Relaxed structures: V2O5

Shear strain was applied to V2O5 between [001] and [010]. The strain is the decrease of the right angle between them, in hundredths of a radian. Only the atoms relaxed in the strained cells.

V2O5 (Pmmn), relaxed in r2SCAN (VASP):
{"group": "Pmmn", "origin": 2, "cell": {"a": 3.549, "b": 11.587, "c": 4.273}, "sites": [["O", "2a", 0.25, 0.25, 0.0064], ["O", "4e", 0.25, 0.1033, 0.4824], ["O", "4e", 0.25, 0.5684, 0.9955], ["V", "4e", 0.25, 0.1017, 0.1103]]}

V2O5 (Pmmn), relaxed in HSE06 (VASP) (doubtful: it relaxed to a cell whose proportions differ from the given one's by over 8%):
{"group": "Pmmn", "origin": 2, "cell": {"a": 3.549, "b": 11.353, "c": 4.704}, "sites": [["O", "2a", 0.25, 0.25, 0.0011], ["O", "4e", 0.25, 0.105, 0.4416], ["O", "4e", 0.25, 0.5683, 0.9905], ["V", "4e", 0.25, 0.101, 0.1098]]}

V2O5 (Pmmn), +1.5% shear strain between [001] and [010], relaxed in r2SCAN (VASP):
{"group": "P2_1/m", "cell": {"a": 4.273, "b": 3.549, "c": 11.587, "beta": 90.86}, "sites": [["O", "2e", 0.0044, 0.75, 0.4315], ["O", "2e", 0.0048, 0.75, 0.0684], ["O", "2e", 0.0067, 0.25, 0.2499], ["O", "2e", 0.4823, 0.25, 0.3981], ["O", "2e", 0.4826, 0.25, 0.1046], ["V", "2e", 0.1103, 0.25, 0.3988], ["V", "2e", 0.1106, 0.25, 0.1021]]}

V2O5 (Pmmn), +1.5% shear strain between [001] and [010], relaxed in PBEsol (Quantum ESPRESSO):
{"group": "P2_1/m", "cell": {"a": 4.337, "b": 3.541, "c": 11.532, "beta": 90.86}, "sites": [["O", "2e", 0.0054, 0.75, 0.4315], ["O", "2e", 0.0058, 0.75, 0.0684], ["O", "2e", 0.0065, 0.25, 0.2499], ["O", "2e", 0.4765, 0.25, 0.3979], ["O", "2e", 0.4769, 0.25, 0.1051], ["V", "2e", 0.1116, 0.25, 0.399], ["V", "2e", 0.1119, 0.25, 0.1018]]}

V2O5 (Pmmn), +1.5% shear strain between [001] and [010], relaxed in HSE06 (VASP) (doubtful: it relaxed to a cell whose proportions differ from the given one's by over 8%):
{"group": "P2_1/m", "cell": {"a": 4.701, "b": 3.549, "c": 11.353, "beta": 90.86}, "sites": [["O", "2e", 0.0012, 0.25, 0.2498], ["O", "2e", 0.0091, 0.75, 0.4317], ["O", "2e", 0.0098, 0.75, 0.0683], ["O", "2e", 0.4415, 0.25, 0.3969], ["O", "2e", 0.4422, 0.25, 0.1068], ["V", "2e", 0.1096, 0.25, 0.3995], ["V", "2e", 0.1102, 0.25, 0.1015]]}

V2O5 (Pmmn), +3% shear strain between [001] and [010], relaxed in r2SCAN (VASP):
{"group": "P2_1/m", "cell": {"a": 4.274, "b": 3.549, "c": 11.588, "beta": 91.72}, "sites": [["O", "2e", 0.004, 0.75, 0.4314], ["O", "2e", 0.005, 0.75, 0.0683], ["O", "2e", 0.0068, 0.25, 0.2498], ["O", "2e", 0.4822, 0.25, 0.3994], ["O", "2e", 0.4828, 0.25, 0.106], ["V", "2e", 0.1101, 0.25, 0.3991], ["V", "2e", 0.1107, 0.25, 0.1025]]}

V2O5 (Pmmn), +3% shear strain between [001] and [010], relaxed in PBEsol (Quantum ESPRESSO):
{"group": "P2_1/m", "cell": {"a": 4.337, "b": 3.541, "c": 11.533, "beta": 91.72}, "sites": [["O", "2e", 0.0049, 0.75, 0.4314], ["O", "2e", 0.0058, 0.75, 0.0684], ["O", "2e", 0.0062, 0.25, 0.2497], ["O", "2e", 0.4762, 0.25, 0.3993], ["O", "2e", 0.4769, 0.25, 0.1066], ["V", "2e", 0.1112, 0.25, 0.3994], ["V", "2e", 0.1119, 0.25, 0.1023]]}

V2O5 (Pmmn), +3% shear strain between [001] and [010], relaxed in HSE06 (VASP) (doubtful: it relaxed to a cell whose proportions differ from the given one's by over 8%):
{"group": "P2_1/m", "cell": {"a": 4.701, "b": 3.549, "c": 11.355, "beta": 91.73}, "sites": [["O", "2e", 0.0006, 0.25, 0.2496], ["O", "2e", 0.0084, 0.75, 0.4316], ["O", "2e", 0.0098, 0.75, 0.0683], ["O", "2e", 0.4408, 0.25, 0.3985], ["O", "2e", 0.4423, 0.25, 0.1089], ["V", "2e", 0.1089, 0.25, 0.3999], ["V", "2e", 0.1101, 0.25, 0.102]]}

V2O5 (Pmmn), +4.5% shear strain between [001] and [010], relaxed in r2SCAN (VASP):
{"group": "P2_1/m", "cell": {"a": 4.274, "b": 3.549, "c": 11.59, "beta": 92.58}, "sites": [["O", "2e", 0.0034, 0.75, 0.4312], ["O", "2e", 0.0049, 0.75, 0.0683], ["O", "2e", 0.0067, 0.25, 0.2496], ["O", "2e", 0.4819, 0.25, 0.4007], ["O", "2e", 0.4828, 0.25, 0.1074], ["V", "2e", 0.1098, 0.25, 0.3995], ["V", "2e", 0.1106, 0.25, 0.1029]]}

V2O5 (Pmmn), +4.5% shear strain between [001] and [010], relaxed in PBEsol (Quantum ESPRESSO):
{"group": "P2_1/m", "cell": {"a": 4.338, "b": 3.541, "c": 11.535, "beta": 92.58}, "sites": [["O", "2e", 0.0043, 0.75, 0.4313], ["O", "2e", 0.0056, 0.75, 0.0684], ["O", "2e", 0.006, 0.25, 0.2496], ["O", "2e", 0.4758, 0.25, 0.4007], ["O", "2e", 0.4769, 0.25, 0.1082], ["V", "2e", 0.1108, 0.25, 0.3998], ["V", "2e", 0.1118, 0.25, 0.1027]]}

V2O5 (Pmmn), +4.5% shear strain between [001] and [010], relaxed in HSE06 (VASP) (doubtful: it relaxed to a cell whose proportions differ from the given one's by over 8%):
{"group": "P2_1/m", "cell": {"a": 4.702, "b": 3.549, "c": 11.356, "beta": 92.59}, "sites": [["O", "2e", 0.0001, 0.75, 0.7507], ["O", "2e", 0.0077, 0.75, 0.4316], ["O", "2e", 0.0097, 0.75, 0.0683], ["O", "2e", 0.4402, 0.25, 0.4001], ["O", "2e", 0.4423, 0.25, 0.111], ["V", "2e", 0.1082, 0.25, 0.4003], ["V", "2e", 0.11, 0.25, 0.1026]]}
